Ti2Ni12Si7 (P-3)

This crystal was derived from Hf2Ni12Si7 (P-3) by replacing Hf by Ti.

How was it computed?
Structure relaxed by r2SCAN in our DFT code. Also run on that structure: the hybrid HSE06 (our DFT code). Relaxed separately: PBEsol (our DFT code).

Computing times, on virtual CPUs of a shared Intel Xeon server
Method | k-points | One run
r2SCAN (our DFT code) | 4×4×9 | 4.6 min on 1 CPU
r2SCAN (VASP) | 4×4×9 | not given
PBEsol (our DFT code) | 4×4×9 | 2.8 min on 1 CPU
HSE06 (our DFT code) | 4×4×9 | 4.7 min on 12 CPUs
HSEsol (our DFT code) | 4×4×9 | 3.1 min on 12 CPUs
One run is the wall time to compute the 21-atom cell from scratch, at fixed geometry with those k-points, plus any analysis of its bands, orbitals and charges, which differs between methods.

The properties listed below are for a state with no moment on Ni. HSE06 tends to make a metal's bands too wide and its moments too large, so a GGA is often nearer to measurement. The density of states is a broadened average over interpolated bands, and can be 20% or more from the value at the Fermi level itself.

Where are the atoms?
The crystal is trigonal (P-3). Its primitive cell in extended XYZ format, in Å:
21
Lattice="9.196 0 0 -4.598 7.964 0 0 0 3.3812" pbc="T T T"
Si 0 0 0
Si -2.106 5.66 2.539
Si 6.704 2.304 0.842
Si 0.749 3.31 2.539
Si 3.849 4.654 0.842
Si 1.357 6.958 2.539
Si 3.241 1.006 0.842
Ni -1.496 3.503 2.53
Ni 6.094 4.461 0.851
Ni 2.313 4.917 2.53
Ni 2.285 3.047 0.851
Ni -0.816 7.508 2.53
Ni 5.414 0.455 0.851
Ni -0.199 2.085 0.84
Ni 4.797 5.879 2.541
Ni 2.892 6.749 0.84
Ni 1.706 1.215 2.541
Ni -2.692 7.094 0.84
Ni 7.29 0.87 2.541
Ti 0 5.309 0.862
Ti 4.598 2.655 2.519

What does the calculation predict?
Formation energy (eV/atom): r2SCAN gives −0.576, PBEsol gives −0.647
Volume per atom (Å³): r2SCAN gives 11.79, PBEsol gives 11.69
Density of states within 0.4 eV of E_F (states/eV per atom): r2SCAN gives 0.56, HSE06 gives 0.40, PBEsol gives 0.57

It has no band gap in r2SCAN, and the states at the Fermi level are mainly Ni d and Ti d. It has none in HSE06 or HSEsol either.

What is known of its stability?
At 0 K, the machine-learned potential MACE-MPA-0 finds it unstable, with imaginary vibration at the zone centre (down to 103i cm⁻¹).